Relaxed structures: NiCu2

Films of NiCu2 with (001) faces were cut to different thicknesses. Each has the bulk's composition, and bare surfaces. The in-plane lattice was held at the bulk's, and all atoms relaxed.

NiCu2 (I4/mmm), relaxed in PW91 (SIESTA):
{"group": "I4/mmm", "cell": {"a": 2.531, "c": 10.728}, "sites": [["Cu", "4e", 0, 0, 0.1646], ["Ni", "2b", 0, 0, 0.5]]}

The (001) surface of NiCu2 (I4/mmm), 5.3 Å film, relaxed in PBEsol (GPAW):
3
Lattice="2.4993 0 0 0 2.4993 0 0 0 16.4755" pbc="T T F"
Cu 1.25 1.25 6.533
Ni 0 0 8.238
Cu 1.25 1.25 9.942

The (001) surface of NiCu2 (I4/mmm), 5.3 Å film, relaxed in PW91 (SIESTA):
3
Lattice="2.5313 0 0 0 2.5313 0 0 0 16.4755" pbc="T T F"
Cu 1.266 1.266 6.513
Ni 0 0 8.238
Cu 1.266 1.266 9.962

The (001) surface of NiCu2 (I4/mmm), 10.6 Å film, relaxed in PBEsol (GPAW):
6
Lattice="2.4993 0 0 0 2.4993 0 0 0 21.7576" pbc="T T F"
Cu 1.25 1.25 6.521
Ni 0 0 8.219
Cu 1.25 1.25 9.97
Cu 0 0 11.787
Ni 1.25 1.25 13.538
Cu 0 0 15.237

The (001) surface of NiCu2 (I4/mmm), 10.6 Å film, relaxed in PW91 (SIESTA):
6
Lattice="2.5313 0 0 0 2.5313 0 0 0 21.7576" pbc="T T F"
Cu 1.266 1.266 6.465
Ni 0 0 8.184
Cu 1.266 1.266 9.962
Cu 0 0 11.796
Ni 1.266 1.266 13.573
Cu 0 0 15.292

The (001) surface of NiCu2 (I4/mmm), 15.8 Å film, relaxed in PBEsol (GPAW):
9
Lattice="2.4993 0 0 0 2.4993 0 0 0 27.0398" pbc="T T F"
Cu 1.25 1.25 6.513
Ni 0 0 8.212
Cu 1.25 1.25 9.961
Cu 0 0 11.777
Ni 1.25 1.25 13.52
Cu 0 0 15.263
Cu 1.25 1.25 17.079
Ni 0 0 18.828
Cu 1.25 1.25 20.526

The (001) surface of NiCu2 (I4/mmm), 15.8 Å film, relaxed in PW91 (SIESTA):
9
Lattice="2.5313 0 0 0 2.5313 0 0 0 27.0398" pbc="T T F"
Cu 1.266 1.266 6.429
Ni 0 0 8.147
Cu 1.266 1.266 9.923
Cu 0 0 11.754
Ni 1.266 1.266 13.52
Cu 0 0 15.286
Cu 1.266 1.266 17.117
Ni 0 0 18.892
Cu 1.266 1.266 20.611

The (001) surface of NiCu2 (I4/mmm), 21.1 Å film, relaxed in PBEsol (GPAW):
12
Lattice="2.4993 0 0 0 2.4993 0 0 0 32.3219" pbc="T T F"
Cu 1.25 1.25 6.5
Ni 0 0 8.199
Cu 1.25 1.25 9.949
Cu 0 0 11.765
Ni 1.25 1.25 13.509
Cu 0 0 15.253
Cu 1.25 1.25 17.069
Ni 0 0 18.813
Cu 1.25 1.25 20.557
Cu 0 0 22.373
Ni 1.25 1.25 24.123
Cu 0 0 25.822

The (001) surface of NiCu2 (I4/mmm), 21.1 Å film, relaxed in PW91 (SIESTA):
12
Lattice="2.5313 0 0 0 2.5313 0 0 0 32.3219" pbc="T T F"
Cu 1.266 1.266 6.406
Ni 0 0 8.124
Cu 1.266 1.266 9.896
Cu 0 0 11.721
Ni 1.266 1.266 13.484
Cu 0 0 15.246
Cu 1.266 1.266 17.076
Ni 0 0 18.838
Cu 1.266 1.266 20.6
Cu 0 0 22.426
Ni 1.266 1.266 24.198
Cu 0 0 25.915
